Crystal record: HfZr4Ti2N7 (R3m)

The starting structure is that of ZrN (Fm-3m), with 1/7 of the Zr replaced by Hf and 2/7 of the Zr replaced by Ti in one ordered arrangement.

How was it computed?
Structure relaxed by r2SCAN in our DFT code. Also run on that structure: the hybrid HISS (our DFT code). Relaxed separately: the machine-learned potential SevenNet-l3i5 and the hybrid HSE06 (our DFT code).

Computing times, on virtual CPUs of a shared Intel Xeon server
Method | k-points | One run
r2SCAN (our DFT code) | 12×12×12 | 2.3 min on 6 CPUs
r2SCAN (VASP) | 12×12×12 | not given
r2SCAN+SOC (our DFT code) | 12×12×12 | 6.1 min on 6 CPUs
HISS (our DFT code) | 11×11×11 | 4.5 min on 16 CPUs
HSE06 (our DFT code) | 11×11×11 | 3.7 min on 16 CPUs
SevenNet-l3i5 | n/a | 1.1 s on 1 CPU
One run is the wall time to compute the 14-atom cell from scratch, at fixed geometry with those k-points, plus any analysis of its bands, orbitals and charges, which differs between methods.

HISS tends to make a metal's bands too wide and its moments too large, so a GGA is often nearer to measurement. HSE06 tends to make a metal's bands too wide and its moments too large, so a GGA is often nearer to measurement. HISS is a doubly range-separated hybrid on PBE, with exact exchange only at middle range. The density of states is a broadened average over interpolated bands, and can be 20% or more from the value at the Fermi level itself. The k-mesh alone can make changes of about 3% in the density of states, so its trend here is hardly resolved.

What does the calculation predict?
Method | Formation energy (eV/atom) | Bulk modulus (GPa) | Density of states within 0.4 eV of E_F (states/eV per atom)
r2SCAN | −1.903 | n/a | 0.35
SevenNet-l3i5 | −1.711 | 251 | n/a
HISS | n/a | n/a | 0.30
HSE06 | −1.795 | n/a | 0.30

What is known of its stability?
At 0 K, PBEsol in our DFT code finds no imaginary vibration at the zone centre.

Where are the atoms?
The crystal is trigonal (R3m). Its primitive cell in extended XYZ format, in Å:
14
Lattice="-3.1748 0 0 1.5874 -2.7494 0 1.5874 0.9165 18.0868" pbc="T T T"
N 0 0 0.184
N 0 0 15.602
N 1.587 -0.916 12.852
N 0 -1.833 10.292
N 0 0 7.566
N -1.587 -0.916 5.205
N 0 -1.833 2.553
Ti 0 -1.833 6.415
Ti -1.587 -0.916 1.36
Zr 1.587 -0.916 16.94
Zr 0 -1.833 14.248
Zr -1.587 -0.916 8.889
Zr 0 0 3.876
Hf 0 0 11.582